Relaxed structures: HfMo3N4

In HfMo3N4, every Mo atom was replaced by Nb, Ru, Ta or W. Each began in the structure of HfMo3N4, and the atoms and the lattice relaxed within its symmetry.

HfMo3N4 (C2/m), unstable to distortion according to a learned potential, relaxed in vdW-DF-cx (SIESTA):
{"group": "C2/m", "cell": {"a": 12.432, "b": 2.917, "c": 4.982, "beta": 113.26}, "sites": [["Hf", "2a", 0, 0, 0], ["Mo", "2d", 0, 0.5, 0.5], ["Mo", "4i", 0.2493, 0.5, 0.7337], ["N", "4i", 0.1249, 0, 0.4642], ["N", "4i", 0.1306, 0.5, 0.9641]]}

HfNb3N4 (C2/m), relaxed in r2SCAN (VASP):
{"group": "C2/m", "cell": {"a": 12.703, "b": 2.971, "c": 5.162, "beta": 113.94}, "sites": [["Hf", "2a", 0, 0, 0], ["N", "4i", 0.1236, 0, 0.4581], ["N", "4i", 0.1264, 0.5, 0.9596], ["Nb", "2d", 0, 0.5, 0.5], ["Nb", "4i", 0.2494, 0.5, 0.7367]]}

HfNb3N4 (C2/m), relaxed in PBEsol (VASP):
{"group": "C2/m", "cell": {"a": 12.654, "b": 2.946, "c": 5.106, "beta": 113.73}, "sites": [["Hf", "2a", 0, 0, 0], ["N", "4i", 0.1254, 0, 0.4605], ["N", "4i", 0.1263, 0.5, 0.958], ["Nb", "2d", 0, 0.5, 0.5], ["Nb", "4i", 0.2493, 0.5, 0.7455]]}

HfNb3N4 (C2/m), relaxed in vdW-DF-cx (SIESTA):
{"group": "C2/m", "cell": {"a": 12.719, "b": 2.961, "c": 5.129, "beta": 113.71}, "sites": [["Hf", "2a", 0, 0, 0], ["N", "4i", 0.1253, 0, 0.4604], ["N", "4i", 0.1263, 0.5, 0.9583], ["Nb", "2d", 0, 0.5, 0.5], ["Nb", "4i", 0.2493, 0.5, 0.7452]]}

HfRu3N4 (C2/m), unstable to distortion according to a learned potential, relaxed in PBEsol (VASP):
{"group": "C2/m", "cell": {"a": 11.793, "b": 3.061, "c": 4.864, "beta": 113.44}, "sites": [["Hf", "2a", 0, 0, 0], ["N", "4i", 0.125, 0.5, 0.2775], ["N", "4i", 0.1381, 0, 0.7931], ["Ru", "2d", 0, 0.5, 0.5], ["Ru", "4i", 0.2429, 0.5, 0.7274]]}

HfRu3N4 (C2/m), unstable to distortion according to a learned potential, relaxed in vdW-DF-cx (SIESTA):
{"group": "C2/m", "cell": {"a": 11.863, "b": 3.083, "c": 4.894, "beta": 113.53}, "sites": [["Hf", "2a", 0, 0, 0], ["N", "4i", 0.125, 0.5, 0.276], ["N", "4i", 0.1373, 0, 0.7921], ["Ru", "2d", 0, 0.5, 0.5], ["Ru", "4i", 0.2429, 0.5, 0.7275]]}

HfTa3N4 (C2/m), relaxed in r2SCAN (VASP):
{"group": "C2/m", "cell": {"a": 12.792, "b": 2.948, "c": 5.121, "beta": 113.59}, "sites": [["Hf", "2a", 0, 0, 0], ["N", "4i", 0.1245, 0, 0.7878], ["N", "4i", 0.1281, 0.5, 0.2976], ["Ta", "2d", 0, 0.5, 0.5], ["Ta", "4i", 0.2498, 0.5, 0.7585]]}

HfTa3N4 (C2/m), relaxed in PBEsol (VASP):
{"group": "C2/m", "cell": {"a": 12.736, "b": 2.931, "c": 5.084, "beta": 113.52}, "sites": [["Hf", "2a", 0, 0, 0], ["N", "4i", 0.1259, 0, 0.4627], ["N", "4i", 0.1273, 0.5, 0.9571], ["Ta", "2d", 0, 0.5, 0.5], ["Ta", "4i", 0.2497, 0.5, 0.7476]]}

HfTa3N4 (C2/m), relaxed in vdW-DF-cx (SIESTA):
{"group": "C2/m", "cell": {"a": 12.791, "b": 2.941, "c": 5.102, "beta": 113.51}, "sites": [["Hf", "2a", 0, 0, 0], ["N", "4i", 0.126, 0, 0.7889], ["N", "4i", 0.1278, 0.5, 0.2984], ["Ta", "2d", 0, 0.5, 0.5], ["Ta", "4i", 0.2497, 0.5, 0.7523]]}

HfW3N4 (C2/m), relaxed in PBEsol (VASP):
{"group": "C2/m", "cell": {"a": 12.562, "b": 2.885, "c": 4.948, "beta": 113.05}, "sites": [["Hf", "2a", 0, 0, 0], ["N", "4i", 0.1255, 0, 0.4645], ["N", "4i", 0.1298, 0.5, 0.9609], ["W", "2d", 0, 0.5, 0.5], ["W", "4i", 0.2499, 0.5, 0.7427]]}

HfW3N4 (C2/m), relaxed in vdW-DF-cx (SIESTA):
{"group": "C2/m", "cell": {"a": 12.622, "b": 2.898, "c": 4.968, "beta": 113.02}, "sites": [["Hf", "2a", 0, 0, 0], ["N", "4i", 0.1253, 0, 0.4648], ["N", "4i", 0.1303, 0.5, 0.9616], ["W", "2d", 0, 0.5, 0.5], ["W", "4i", 0.2499, 0.5, 0.7413]]}

HfTa3N4 (C2/m), held on the lattice of HfMo3N4, relaxed in r2SCAN (VASP):
{"group": "C2/m", "cell": {"a": 12.404, "b": 2.937, "c": 5.007, "beta": 113.26}, "sites": [["Hf", "2a", 0, 0, 0], ["N", "4i", 0.1251, 0, 0.4634], ["N", "4i", 0.127, 0.5, 0.9597], ["Ta", "2d", 0, 0.5, 0.5], ["Ta", "4i", 0.2497, 0.5, 0.7448]]}

HfTa3N4 (C2/m), held on the lattice of HfMo3N4, relaxed in PBEsol (VASP):
{"group": "C2/m", "cell": {"a": 12.374, "b": 2.903, "c": 4.961, "beta": 113.29}, "sites": [["Hf", "2a", 0, 0, 0], ["N", "4i", 0.1258, 0, 0.4643], ["N", "4i", 0.1269, 0.5, 0.9587], ["Ta", "2d", 0, 0.5, 0.5], ["Ta", "4i", 0.2499, 0.5, 0.7482]]}

HfTa3N4 (C2/m), held on the lattice of HfMo3N4, relaxed in vdW-DF-cx (SIESTA):
{"group": "C2/m", "cell": {"a": 12.433, "b": 2.917, "c": 4.982, "beta": 113.26}, "sites": [["Hf", "2a", 0, 0, 0], ["N", "4i", 0.1259, 0, 0.4649], ["N", "4i", 0.1273, 0.5, 0.9589], ["Ta", "2d", 0, 0.5, 0.5], ["Ta", "4i", 0.2499, 0.5, 0.7478]]}
